Computed properties of Sr3IrO6 (C2/m)

Sr3IrO6 was derived from Ba3IrO6 (C2/m) by replacing Ba by Sr.

How was it computed?
VASP relaxed the cell in HSE06, with PBE PAW potentials (O, Sr_sv, Ir), a 520 eV cutoff, Gaussian smearing of 0.1 eV, 25% exact exchange screened at 0.2 1/Å, and energies, forces and stresses corrected to twice the k-points along each axis by r2SCAN's change. A copy was also relaxed with r2SCAN (VASP).

Computing times, on virtual CPUs of a shared Intel Xeon server
Method | k-points | One run
HSE06 (VASP) | 2×2×2 | 3.4 min on 12 CPUs
r2SCAN (VASP) | 6×6×6 | 3.9 min on 12 CPUs
MS0 (VASP) | 6×6×6 | 14 min on 4 CPUs
One run is the wall time to compute the 10-atom cell from scratch, at fixed geometry with those k-points, plus any analysis of its bands, orbitals and charges, which differs between methods. Semilocal runs correct the energies, forces and stresses of HSE06 (VASP) for a coarse k-mesh, and a single run's time leaves them out.

A machine-learned potential finds that this structure, once disturbed, distorts and gains at least 15 meV per atom. Spin-orbit coupling is left out of the properties listed below, though the crystal holds Ir. The HSE06 k-mesh is coarse, which can put its gap about 0.1 eV off. The spins were started parallel, and another order may lie lower.

What does the calculation predict?
Band gap (eV): HSE06 gives 1.60, r2SCAN gives 0.44
Formation energy (eV/atom): HSE06 gives −2.067, r2SCAN gives −2.287
Spin moment per atom (μB): HSE06 gives 0.30, r2SCAN gives 0.30
Volume per atom (Å³): HSE06 gives 14.82, r2SCAN gives 14.90

In HSE06 the valence edge is mainly O p and Ir d; the conduction edge is mainly Ir d. Local-orbital LDA in the program SIESTA disagrees on the band gap, giving 0.00 eV. PBEsol in the program VASP disagrees on the band gap, giving 0.00 eV.

What is known of its stability?
At 0 K, the machine-learned potential MACE-MPA-0 finds almost no stiffness against one strain.

Where are the atoms?
The crystal is monoclinic (C2/m). Its primitive cell in JSON:
{"lattice_angstrom": [[4.0241, 3.0239, -2.9449], [4.0241, 3.0239, 2.9449], [0.373, -5.9745, 0.0]], "species": ["O", "O", "O", "O", "O", "O", "Sr", "Sr", "Sr", "Ir"], "fractional": [[0.2872, 0.2872, 0.182], [0.7128, 0.7128, 0.818], [0.7915, 0.3322, 0.3445], [0.2085, 0.6678, 0.6555], [0.6678, 0.2085, 0.6555], [0.3322, 0.7915, 0.3445], [0.0, 0.0, 0.0], [0.2433, 0.2433, 0.7213], [0.7567, 0.7567, 0.2787], [0.5, 0.5, 0.5]]}